Relaxed structures: CuO

In CuO, one O atom in 16 was replaced by S or Br. All runs used one cell of 32 atoms, in which the atoms and the lattice relaxed.

CuO (P42/mmc), relaxed in GAM (VASP):
{"group": "P4_2/mmc", "cell": {"a": 3.008, "c": 5.214}, "sites": [["Cu", "2d", 0, 0.5, 0.5], ["O", "2e", 0, 0, 0.25]]}

CuO (P42/mmc), relaxed in r2SCAN+D3(BJ) (our DFT code):
{"group": "P4_2/mmc", "cell": {"a": 2.878, "c": 5.12}, "sites": [["Cu", "2d", 0, 0.5, 0.5], ["O", "2e", 0, 0, 0.25]]}

S substituting for O in CuO (P42/mmc), 1 in 16, relaxed in r2SCAN (our DFT code):
{"group": "I-42m", "cell": {"a": 8.282, "c": 10.361}, "sites": [["Cu", "8i", 0.1228, 0.1228, 0.6244], ["Cu", "8i", 0.1358, 0.1358, 0.1402], ["Cu", "16j", 0.1222, 0.3738, 0.8778], ["O", "2b", 0, 0, 0.5], ["O", "4c", 0, 0.5, 0], ["O", "4d", 0, 0.5, 0.25], ["O", "4e", 0, 0, 0.2559], ["O", "8i", 0.2386, 0.2386, 0.7583], ["O", "8i", 0.2454, 0.2454, 0.5042], ["S", "2a", 0, 0, 0]]}

S substituting for O in CuO (P42/mmc), 1 in 16, relaxed in PBEsol (our DFT code):
{"group": "I-42m", "cell": {"a": 8.277, "c": 10.292}, "sites": [["Cu", "8i", 0.1229, 0.1229, 0.6242], ["Cu", "8i", 0.1356, 0.1356, 0.1402], ["Cu", "16j", 0.1218, 0.3734, 0.8778], ["O", "2b", 0, 0, 0.5], ["O", "4c", 0, 0.5, 0], ["O", "4d", 0, 0.5, 0.25], ["O", "4e", 0, 0, 0.2552], ["O", "8i", 0.2388, 0.2388, 0.7583], ["O", "8i", 0.2461, 0.2461, 0.504], ["S", "2a", 0, 0, 0]]}

S substituting for O in CuO (P42/mmc), 1 in 16, relaxed in GAM (VASP):
{"group": "I-42m", "cell": {"a": 8.608, "c": 10.526}, "sites": [["Cu", "8i", 0.123, 0.123, 0.6248], ["Cu", "8i", 0.1348, 0.1348, 0.1377], ["Cu", "16j", 0.1231, 0.3744, 0.8775], ["O", "2b", 0, 0, 0.5], ["O", "4c", 0, 0.5, 0], ["O", "4d", 0, 0.5, 0.25], ["O", "4e", 0, 0, 0.2546], ["O", "8i", 0.2412, 0.2412, 0.7572], ["O", "8i", 0.2455, 0.2455, 0.5038], ["S", "2a", 0, 0, 0]]}

S substituting for O in CuO (P42/mmc), 1 in 16, relaxed in r2SCAN+D3(BJ) (our DFT code):
{"group": "I-42m", "cell": {"a": 8.232, "c": 10.352}, "sites": [["Cu", "8i", 0.1228, 0.1228, 0.6243], ["Cu", "8i", 0.1357, 0.1357, 0.1402], ["Cu", "16j", 0.1222, 0.3738, 0.8778], ["O", "2b", 0, 0, 0.5], ["O", "4c", 0, 0.5, 0], ["O", "4d", 0, 0.5, 0.25], ["O", "4e", 0, 0, 0.2558], ["O", "8i", 0.2385, 0.2385, 0.7583], ["O", "8i", 0.2455, 0.2455, 0.5041], ["S", "2a", 0, 0, 0]]}

S substituting for O in CuO (P42/mmc), 1 in 16, relaxed in HSE06 (our DFT code):
{"group": "I-42m", "cell": {"a": 8.353, "c": 10.32}, "sites": [["Cu", "8i", 0.1225, 0.1225, 0.6242], ["Cu", "8i", 0.1364, 0.1364, 0.141], ["Cu", "16j", 0.1214, 0.3732, 0.8779], ["O", "2b", 0, 0, 0.5], ["O", "4c", 0, 0.5, 0], ["O", "4d", 0, 0.5, 0.25], ["O", "4e", 0, 0, 0.2557], ["O", "8i", 0.2362, 0.2362, 0.7585], ["O", "8i", 0.2447, 0.2447, 0.5038], ["S", "2a", 0, 0, 0]]}

Br substituting for O in CuO (P42/mmc), 1 in 16, relaxed in r2SCAN (our DFT code):
{"group": "I-42m", "cell": {"a": 8.325, "c": 10.432}, "sites": [["Br", "2a", 0, 0, 0], ["Cu", "8i", 0.1224, 0.1224, 0.6231], ["Cu", "8i", 0.1409, 0.1409, 0.1537], ["Cu", "16j", 0.1204, 0.3726, 0.8794], ["O", "2b", 0, 0, 0.5], ["O", "4c", 0, 0.5, 0], ["O", "4d", 0, 0.5, 0.25], ["O", "4e", 0, 0, 0.262], ["O", "8i", 0.2302, 0.2302, 0.763], ["O", "8i", 0.245, 0.245, 0.5058]]}

Br substituting for O in CuO (P42/mmc), 1 in 16, relaxed in PBEsol (our DFT code):
{"group": "I-42m", "cell": {"a": 8.315, "c": 10.364}, "sites": [["Br", "2a", 0, 0, 0], ["Cu", "8i", 0.1227, 0.1227, 0.6229], ["Cu", "8i", 0.1404, 0.1404, 0.1536], ["Cu", "16j", 0.12, 0.3722, 0.8794], ["O", "2b", 0, 0, 0.5], ["O", "4c", 0, 0.5, 0], ["O", "4d", 0, 0.5, 0.25], ["O", "4e", 0, 0, 0.2612], ["O", "8i", 0.2308, 0.2308, 0.7631], ["O", "8i", 0.2463, 0.2463, 0.506]]}

Br substituting for O in CuO (P42/mmc), 1 in 16, relaxed in GAM (VASP):
{"group": "I-42m", "cell": {"a": 8.659, "c": 10.625}, "sites": [["Br", "2a", 0, 0, 0], ["Cu", "8i", 0.1224, 0.1224, 0.6238], ["Cu", "8i", 0.141, 0.141, 0.1524], ["Cu", "16j", 0.1209, 0.3729, 0.8798], ["O", "2b", 0, 0, 0.5], ["O", "4c", 0, 0.5, 0], ["O", "4d", 0, 0.5, 0.25], ["O", "4e", 0, 0, 0.2609], ["O", "8i", 0.2328, 0.2328, 0.7634], ["O", "8i", 0.2452, 0.2452, 0.5069]]}

Br substituting for O in CuO (P42/mmc), 1 in 16, relaxed in r2SCAN+D3(BJ) (our DFT code):
{"group": "I-42m", "cell": {"a": 8.275, "c": 10.42}, "sites": [["Br", "2a", 0, 0, 0], ["Cu", "8i", 0.1225, 0.1225, 0.623], ["Cu", "8i", 0.1408, 0.1408, 0.1537], ["Cu", "16j", 0.1204, 0.3726, 0.8794], ["O", "2b", 0, 0, 0.5], ["O", "4c", 0, 0.5, 0], ["O", "4d", 0, 0.5, 0.25], ["O", "4e", 0, 0, 0.2619], ["O", "8i", 0.23, 0.23, 0.7631], ["O", "8i", 0.2452, 0.2452, 0.5056]]}
